Crystal record: GeSb2S2Te2 (Pmm2)

The starting structure is that of GeSb2Te4 (I-4m2), with 1/2 of the Te replaced by S in one ordered arrangement.

Method
We optimised the atoms and lattice with plane-wave r2SCAN in our DFT code, keeping the symmetry. For comparison we relaxed it with PBEsol (our DFT code) and the machine-learned potential PET-OMat-S.

Computing times, on virtual CPUs of a shared AMD EPYC server
Method | k-points | One run
r2SCAN (our DFT code) | 5×5×3 | 2.2 min on 1 CPU
r2SCAN (GPAW) | 5×5×3 | not given
PBEsol (our DFT code) | 5×5×3 | 65 s on 1 CPU
TM (VASP) | 5×5×3 | not given
HSE06 (our DFT code) | 3×3×2 | 73 s on 2 CPUs
PET-OMat-S | n/a | under 1 s on 1 CPU
One run is the wall time to compute the 14-atom cell from scratch, at fixed geometry with those k-points, plus any analysis of its bands, orbitals and charges, which differs between methods.

A machine-learned potential finds that this structure, once disturbed, distorts and gains at least 58 meV per atom. The formation energy's elemental references include the S8 molecule.

Structure
data_GeSb2S2Te2
_symmetry_space_group_name_H-M 'Pmm2'
_symmetry_Int_Tables_number 25
_cell_length_a 5.745
_cell_length_b 5.962
_cell_length_c 12.06
_cell_angle_alpha 90
_cell_angle_beta 90
_cell_angle_gamma 90
loop_
_atom_site_label
_atom_site_fract_x
_atom_site_fract_y
_atom_site_fract_z
S1 0 0 0.779
S2 0.5 0.5 0.7808
S3 0 0.5 0.0188
S4 0.5 0.5 0.2638
Ge1 0 0 0.967
Ge2 0.5 0.5 0.4528
Sb1 0 0 0.4732
Sb2 0 0.5 0.2292
Sb3 0.5 0.5 0.9788
Sb4 0.5 0 0.7645
Te1 0.5 0 0.0197
Te2 0 0 0.2434
Te3 0.5 0 0.5168
Te4 0 0.5 0.5123

Properties
Property | Method and value
Formation energy (eV/atom) | r2SCAN gives −0.052, PBEsol gives −0.064, PET-OMat-S gives −0.061
Volume per atom (Å³) | r2SCAN gives 29.50, PBEsol gives 27.78, PET-OMat-S gives 30.03

It has no band gap in r2SCAN. mBJ in the program VASP has no result, as it failed a test of convergence.

Stability
At 0 K, PET-OMat-S finds it unstable, with imaginary vibration at the zone centre (down to 163i cm⁻¹).